Relaxed structures from a DFT study of C on B's site in BN (F-43m); neutral

They can include metastable forms, forms that only their symmetry keeps from distorting, and reference structures, such as a clean host or a free molecule. Many lattices were held, and may come from another functional.

A supercell with the defect (31 B, 1 C and 32 N atoms, net moment 1 μB), relaxed in r2SCAN:
64
Lattice="0 7.2267 0 -7.2267 0 0 0 0 7.2267" pbc="T T T"
B -5.418 1.808 0.041
B -1.802 1.798 0.015
B -3.613 3.614 0.006
B -5.428 5.425 0.015
N -0.914 6.313 0.847
N -2.709 0.903 0.903
N -4.493 2.733 0.909
N -0.896 2.703 0.901
N -6.324 4.518 0.903
N -2.712 4.514 0.899
N -4.524 6.331 0.901
N -6.223 1.004 1.004
B -5.418 0.041 1.808
B -1.802 0.015 1.798
B -7.186 1.808 1.808
B -3.608 1.815 1.815
B -5.412 3.619 1.815
B -1.801 3.609 1.802
B -7.212 5.425 1.798
B -3.617 5.426 1.802
N -4.493 0.91 2.733
N -0.896 0.901 2.703
N -6.317 2.733 2.733
N -2.701 2.713 2.713
N -4.514 4.526 2.713
N -0.903 4.522 2.697
N -6.325 6.331 2.703
N -2.704 6.324 2.697
B -3.613 0.006 3.614
B -5.412 1.815 3.619
B -1.801 1.802 3.609
B -7.22 3.614 3.614
B -3.612 3.615 3.615
B -5.425 5.426 3.609
B -1.81 5.417 3.6
B -0.003 7.224 3.602
N -6.324 0.903 4.518
N -2.712 0.899 4.514
N -4.514 2.713 4.526
N -0.903 2.697 4.522
N -6.327 4.514 4.514
N -2.713 4.514 4.514
N -4.53 6.324 4.522
N -0.913 6.314 4.501
B -5.428 0.015 5.425
B -7.212 1.798 5.425
B -3.617 1.802 5.426
B -5.425 3.609 5.426
B -1.81 3.6 5.417
B -3.627 5.417 5.417
B -0.019 5.394 5.394
B -1.833 7.207 5.394
N -0.914 0.847 6.313
N -4.524 0.901 6.331
N -6.325 2.703 6.331
N -2.704 2.697 6.324
N -4.53 4.522 6.324
N -0.913 4.501 6.314
N -6.38 6.313 6.313
N -2.726 6.314 6.314
C -0.178 7.049 7.049
B -0.003 3.602 7.224
B -1.833 5.394 7.207
B -3.625 7.224 7.224

A supercell with the defect (107 B, 1 C and 108 N atoms, net moment 1 μB), relaxed in r2SCAN:
216
Lattice="0 10.84 0 -10.84 0 0 0 0 10.84" pbc="T T T"
B -7.233 0.003 0.003
B -9.028 1.812 0.044
B -5.421 1.807 0.002
B -1.798 1.799 0.016
B -10.837 3.608 0.003
B -7.219 3.621 0.008
B -3.609 3.609 0.002
B -9.033 5.419 0.002
B -5.419 5.421 0.002
B -7.231 7.231 0.002
B -9.041 9.042 0.016
N -0.914 9.926 0.846
N -6.322 0.906 0.906
N -2.707 0.901 0.901
N -8.103 2.738 0.913
N -4.514 2.71 0.904
N -0.894 2.704 0.904
N -9.934 4.518 0.906
N -6.315 4.525 0.906
N -2.707 4.513 0.903
N -8.131 6.326 0.904
N -4.517 6.323 0.902
N -0.904 6.322 0.902
N -9.939 8.133 0.901
N -6.327 8.133 0.903
N -2.719 8.121 0.897
N -8.136 9.946 0.904
N -4.518 9.936 0.902
N -9.834 1.006 1.007
B -9.028 0.044 1.812
B -5.421 0.002 1.807
B -1.798 0.016 1.799
B -10.796 1.812 1.812
B -7.218 1.817 1.817
B -3.612 1.809 1.808
B -9.023 3.622 1.817
B -5.415 3.618 1.81
B -1.799 3.609 1.806
B -10.838 5.419 1.807
B -7.222 5.425 1.81
B -3.611 5.42 1.806
B -9.032 7.228 1.808
B -5.421 7.229 1.806
B -1.807 7.225 1.802
B -10.824 9.042 1.799
B -7.231 9.041 1.806
B -3.615 9.033 1.802
N -8.102 0.913 2.738
N -4.514 0.904 2.71
N -0.894 0.904 2.704
N -9.927 2.738 2.738
N -6.313 2.717 2.717
N -2.706 2.709 2.709
N -8.123 4.527 2.717
N -4.512 4.519 2.712
N -0.901 4.518 2.711
N -9.936 6.326 2.71
N -6.321 6.328 2.712
N -2.708 6.325 2.708
N -8.131 8.134 2.709
N -4.516 8.132 2.708
N -0.902 8.141 2.696
N -9.937 9.946 2.704
N -6.322 9.939 2.711
N -2.7 9.938 2.696
B -10.837 0.003 3.608
B -7.219 0.009 3.621
B -3.609 0.002 3.609
B -9.023 1.817 3.622
B -5.415 1.81 3.618
B -1.799 1.807 3.609
B -10.832 3.622 3.621
B -7.221 3.619 3.619
B -3.609 3.614 3.614
B -9.03 5.425 3.618
B -5.417 5.423 3.615
B -1.804 5.42 3.611
B -10.838 7.231 3.609
B -7.226 7.231 3.614
B -3.612 7.228 3.611
B -9.034 9.041 3.609
B -5.42 9.036 3.611
B -1.803 9.037 3.607
N -9.934 0.906 4.518
N -6.315 0.906 4.526
N -2.707 0.903 4.514
N -8.123 2.717 4.527
N -4.512 2.711 4.519
N -0.901 2.711 4.518
N -9.934 4.525 4.526
N -6.319 4.521 4.521
N -2.707 4.516 4.517
N -8.129 6.328 4.519
N -4.515 6.325 4.516
N -0.903 6.325 4.513
N -9.937 8.133 4.514
N -6.324 8.133 4.517
N -2.709 8.131 4.511
N -8.129 9.939 4.518
N -4.515 9.937 4.513
N -0.903 9.937 4.514
B -9.033 0.002 5.419
B -5.419 0.002 5.421
B -10.838 1.807 5.419
B -7.222 1.81 5.425
B -3.611 1.806 5.42
B -9.03 3.618 5.425
B -5.417 3.615 5.423
B -1.804 3.611 5.42
B -10.838 5.421 5.421
B -7.225 5.423 5.423
B -3.612 5.419 5.419
B -9.034 7.229 5.42
B -5.421 7.228 5.419
B -1.808 7.225 5.414
B -7.229 9.036 5.42
B -3.615 9.033 5.414
B -0.002 9.033 5.416
B -1.807 10.839 5.416
N -8.131 0.904 6.327
N -4.517 0.902 6.323
N -0.904 0.901 6.322
N -9.936 2.71 6.327
N -6.321 2.711 6.329
N -2.708 2.708 6.325
N -8.129 4.519 6.329
N -4.515 4.516 6.325
N -0.903 4.513 6.326
N -9.938 6.323 6.323
N -6.324 6.325 6.325
N -2.711 6.32 6.321
N -8.133 8.132 6.325
N -4.52 8.129 6.321
N -0.907 8.126 6.317
N -9.939 9.936 6.322
N -6.328 9.937 6.326
N -2.715 9.934 6.317
B -7.231 0.002 7.231
B -9.032 1.809 7.228
B -5.421 1.806 7.229
B -1.807 1.802 7.225
B -10.838 3.609 7.231
B -7.226 3.614 7.231
B -3.612 3.611 7.228
B -9.034 5.42 7.229
B -5.421 5.419 7.228
B -1.808 5.414 7.225
B -7.23 7.228 7.228
B -3.617 7.223 7.222
B -0.004 7.219 7.219
B -9.038 9.033 7.225
B -5.426 9.033 7.225
B -1.815 9.025 7.213
B -3.621 10.836 7.219
B -0.004 10.836 7.22
N -9.939 0.901 8.133
N -6.327 0.903 8.133
N -2.719 0.897 8.121
N -8.131 2.709 8.134
N -4.516 2.708 8.132
N -0.903 2.696 8.141
N -9.937 4.513 8.133
N -6.324 4.516 8.133
N -2.709 4.51 8.131
N -8.133 6.324 8.132
N -4.52 6.32 8.129
N -0.907 6.317 8.126
N -9.943 8.121 8.121
N -6.33 8.131 8.131
N -2.717 8.123 8.124
N -8.144 9.938 8.141
N -4.523 9.934 8.126
N -0.915 9.925 8.113
B -9.041 0.016 9.042
B -10.824 1.799 9.042
B -7.231 1.806 9.041
B -3.615 1.802 9.033
B -9.034 3.609 9.041
B -5.42 3.611 9.036
B -1.803 3.607 9.037
B -7.229 5.42 9.036
B -3.615 5.414 9.032
B -0.002 5.416 9.033
B -9.038 7.225 9.033
B -5.426 7.225 9.032
B -1.815 7.214 9.025
B -7.233 9.037 9.037
B -3.626 9.025 9.025
B -0.021 9.005 9.005
B -5.424 10.839 9.033
B -1.835 10.819 9.005
N -0.914 0.846 9.926
N -8.136 0.903 9.947
N -4.518 0.901 9.937
N -9.937 2.704 9.947
N -6.322 2.711 9.94
N -2.7 2.696 9.938
N -8.129 4.518 9.94
N -4.515 4.513 9.937
N -0.903 4.514 9.937
N -9.939 6.322 9.937
N -6.328 6.325 9.937
N -2.715 6.317 9.934
N -8.144 8.141 9.938
N -4.523 8.126 9.934
N -0.915 8.113 9.926
N -9.994 9.926 9.926
N -6.326 9.937 9.937
N -2.727 9.925 9.926
C -0.176 10.664 10.663
B -1.807 5.416 10.838
B -3.621 7.219 10.836
B -0.004 7.22 10.836
B -5.424 9.033 10.838
B -1.835 9.005 10.819
B -3.62 10.836 10.836

A supercell with the defect (31 B, 1 C and 32 N atoms, net moment 1 μB), relaxed in HSE06 with r2SCAN's correction to the forces for the k-mesh:
64
Lattice="0 7.1949 0 -7.1949 0 0 0 0 7.1949" pbc="T T T"
B -5.391 1.804 0.039
B -1.791 1.792 0.015
B -3.595 3.6 0.006
B -5.403 5.404 0.015
N -0.908 6.288 0.845
N -2.697 0.899 0.901
N -4.474 2.721 0.907
N -0.892 2.691 0.9
N -6.296 4.498 0.901
N -2.7 4.495 0.898
N -4.504 6.303 0.9
N -6.199 0.996 0.999
B -5.391 0.04 1.802
B -1.791 0.016 1.791
B -7.155 1.804 1.802
B -3.59 1.809 1.807
B -5.387 3.605 1.807
B -1.792 3.596 1.795
B -7.179 5.404 1.791
B -3.599 5.403 1.795
N -4.474 0.905 2.723
N -0.892 0.898 2.694
N -6.29 2.721 2.723
N -2.69 2.701 2.703
N -4.494 4.506 2.703
N -0.899 4.503 2.688
N -6.297 6.303 2.694
N -2.692 6.297 2.688
B -3.595 0.007 3.599
B 0 0 3.587
B -5.387 1.808 3.603
B -1.792 1.796 3.594
B -7.188 3.6 3.599
B -3.594 3.601 3.599
B -5.399 5.403 3.594
B -1.8 5.395 3.585
N -6.296 0.899 4.5
N -2.7 0.896 4.497
N -4.494 2.701 4.508
N -0.899 2.686 4.505
N -6.299 4.495 4.497
N -2.701 4.494 4.496
N -4.509 6.296 4.505
N -0.908 6.287 4.484
B -5.403 0.016 5.402
B -7.179 1.792 5.402
B -3.599 1.796 5.402
B -5.399 3.596 5.402
B -1.8 3.587 5.393
B -3.608 5.395 5.393
B -0.017 5.373 5.372
B -1.822 7.178 5.372
N -0.908 0.843 6.29
N -4.504 0.898 6.305
N -6.297 2.691 6.305
N -2.692 2.686 6.299
N -4.509 4.503 6.299
N -0.908 4.482 6.289
N -6.352 6.287 6.29
N -2.713 6.287 6.289
C -0.174 7.021 7.019
B -3.607 0 7.193
B 0 3.589 7.193
B -1.822 5.373 7.176

A supercell with the defect (31 B, 1 C and 32 N atoms, net moment 1 μB), relaxed in PBEsol with r2SCAN's correction to the forces for the k-mesh:
64
Lattice="0 7.2134 0 -7.2134 0 0 0 0 7.2134" pbc="T T T"
B -5.406 1.808 0.034
B -1.795 1.799 0.014
B -3.604 3.609 0.004
B -5.415 5.418 0.014
N -0.907 6.307 0.85
N -2.704 0.901 0.903
N -4.489 2.725 0.909
N -0.895 2.699 0.903
N -6.313 4.509 0.903
N -2.707 4.507 0.901
N -4.515 6.318 0.903
N -6.225 0.989 0.992
B -5.405 0.036 1.807
B -1.796 0.016 1.797
B -7.178 1.808 1.807
B -3.6 1.812 1.811
B -5.401 3.614 1.811
B -1.797 3.606 1.8
B -7.198 5.418 1.797
B -3.608 5.417 1.8
N -4.489 0.907 2.727
N -0.895 0.901 2.701
N -6.307 2.725 2.727
N -2.697 2.708 2.71
N -4.506 4.516 2.71
N -0.901 4.515 2.695
N -6.313 6.318 2.701
N -2.699 6.312 2.695
B -3.604 0.007 3.607
B -0.001 0 3.596
B -5.401 1.812 3.612
B -1.797 1.801 3.604
B -7.207 3.609 3.607
B -3.604 3.61 3.608
B -5.413 5.417 3.604
B -1.804 5.409 3.595
N -6.313 0.901 4.512
N -2.707 0.898 4.509
N -4.506 2.708 4.518
N -0.901 2.693 4.517
N -6.316 4.506 4.509
N -2.708 4.506 4.508
N -4.521 6.312 4.517
N -0.91 6.304 4.496
B -5.415 0.015 5.416
B -7.198 1.799 5.416
B -3.608 1.801 5.415
B -5.413 3.605 5.415
B -1.804 3.597 5.407
B -3.617 5.409 5.407
B -0.018 5.39 5.389
B -1.823 7.196 5.389
N -0.907 0.847 6.309
N -4.515 0.901 6.321
N -6.313 2.699 6.321
N -2.699 2.693 6.315
N -4.521 4.514 6.315
N -0.909 4.494 6.306
N -6.366 6.306 6.309
N -2.72 6.304 6.306
C -0.167 7.047 7.044
B -3.615 0 7.211
B 0 3.598 7.211
B -1.823 5.39 7.194
